Crystal record: NbVZn2Cd4 (Pmmm)

This crystal was built from VCuGa2 (P4/mmm) by replacing Ga by Cd, then replacing Cu by Zn, then making a 1 + 1 superlattice of V and Nb (100) planes.

PBEsol: plane-wave DFT (Quantum ESPRESSO), gave the structure
PET-OMat-S: machine-learned potential, relaxed for itself
r2SCAN: meta-GGA DFT (VASP), at the PBEsol geometry
v2-sregTM: meta-GGA DFT (VASP), at the PBEsol geometry

Computing times, on virtual CPUs of a shared Intel Xeon server
Method | k-points | One run
PBEsol (Quantum ESPRESSO) | 9×9×4 | 3.4 min on 16 CPUs
r2SCAN (VASP) | 9×9×4 | not given
v2-sregTM (VASP) | 9×9×4 | not given
PET-OMat-S | n/a | under 1 s on 1 CPU
PBEsol+DMFT (w2dynamics) | 8×8×4 | not given
One run is the wall time to compute the 8-atom cell from scratch, at fixed geometry with those k-points, plus any analysis of its bands, orbitals and charges, which differs between methods. DMFT's k-points and times are for primitive cells, which can have fewer atoms, and one run covers its bands and all the iterations of its loop.

v2-sregTM is a simplified and regularised form of Tao and Mo's meta-GGA. The density of states is a broadened average over interpolated bands, and can be 20% or more from the value at the Fermi level itself. The spins were started parallel, and another order may lie lower.

Formation energy (eV/atom): PBEsol gives 0.138, PET-OMat-S gives 0.143
Spin moment per atom (μB): PBEsol gives 0.07, r2SCAN gives 0.17, v2-sregTM gives 0.14
Volume per atom (Å³): PBEsol gives 17.09, PET-OMat-S gives 18.26
Bulk modulus (GPa): PET-OMat-S gives 90
Density of states within 0.4 eV of E_F (states/eV per atom): PBEsol gives 0.54, r2SCAN gives 0.43, v2-sregTM gives 0.47

It has no band gap in PBEsol, and the states at the Fermi level are mainly V d and Nb d. Dynamical mean-field theory (PBEsol+DMFT in w2dynamics; U = 3 eV and J = 0.48 eV on Nb d; U = 4.9 eV and J = 0.64 eV on V d) describes the paramagnet at 600 K. Such results depend on U and J. The paramagnet is a bad metal, in which d electrons of V scatter too strongly to form quasiparticles, so it has no mass enhancement. It has unscreened d moments of up to 2.7 μB.

At 0 K, PET-OMat-S finds no imaginary vibration in a supercell of 32 atoms. In PBEsol it is unstable against its elements.

The crystal is orthorhombic (Pmmm). Its primitive cell in extended XYZ format, in Å:
8
Lattice="4.0579 0 0 0 4.1655 0 0 0 8.0885" pbc="T T T"
Nb 0 0 0
V 0 0 4.044
Zn 2.029 0 2.054
Zn 2.029 0 6.035
Cd 2.029 2.083 0
Cd 2.029 2.083 4.044
Cd 0 2.083 2.065
Cd 0 2.083 6.023